Orthorhombic FeCo2Ga2 from first principles

The starting structure is that of CuCo2Ge2 (Pmma), with Cu replaced by Fe, and Ge replaced by Ga.

Method
VASP relaxed the atoms and the lattice in PBE, with PBE PAW potentials (Fe_pv, Co, Ga_d), a 520 eV cutoff, Gaussian smearing of 0.1 eV and 5×7×4 k-points along the computed cell's own vectors. The spins are collinear and spin–orbit coupling is left out, so no moment has an orbital part. An atom's moment is the part within a sphere round it, so the atoms' moments needn't add up to the cell's. In a test, such moments on V to Ni lay typically 0.2 to 0.4 μB from measured ordered moments. In a test, a search of spin orders like the one below ended with antiparallel spins for three in four known antiferromagnets, and with parallel ones for seven in eight ferromagnets.

Computing times, on virtual CPUs of a shared Intel Xeon server
Method | k-points | Work | Runs | Total CPU time
PBE (VASP) | 5×7×4 | 1 cell of 10 atoms, relaxed | 7 | 5.7 h
A total includes any relaxation, mostly from another method's geometry, and further runs for band edges, spin states, other properties or references, whose cells and meshes can differ.

The PBE formation energy is against the pure elements, each relaxed by the same method, and has no fitted corrections. In a test on known compounds, such values lay typically 0.05 eV per atom from measured enthalpies, and over 0.18 in one case of ten. It doesn't show whether the crystal is stable against other compounds.

Results
Property | Method and value
Net spin moment of the 10-atom cell | PBE gives 8.24 μB
Formation energy | PBE gives −0.133 eV/atom
Volume | PBE gives 13.20 Å³ per atom

In PBE the state given has parallel spins, and no gap or one of under 0.1 eV. Its spins started with sizes of 3 μB on Fe and 2.5 μB on Co. The crystal was first relaxed from a start with parallel spins, and two other patterns of signs were then tried at that geometry. The first state is the one given. The nearest other had antiparallel spins that cancel, and lay 10 meV per atom of Co or Fe above it. An order that wasn't tried may lie lower. The relaxation kept the symmetry of the atoms and their starting spins. Any distortions of under 0.02 Å were then averaged out.

Structure
The crystal is orthorhombic, Pmma (No. 51), with a = 4.876 Å, b = 3.935 Å, c = 6.880 Å. These and the sites are of the conventional cell, and the computed one has 10 atoms.

Element | Site | Position | Spin moment in PBE (μB)
Fe | 2a | 0, 0, 0 | 2.49
Co | 2f | 3/4, 1/2, 0.1558 | 0.92
Co | 2d | 0, 1/2, 1/2 | 0.89
Ga | 2e | 1/4, 0, 0.6310 | −0.04
Ga | 2f | 1/4, 1/2, 0.1984 | −0.09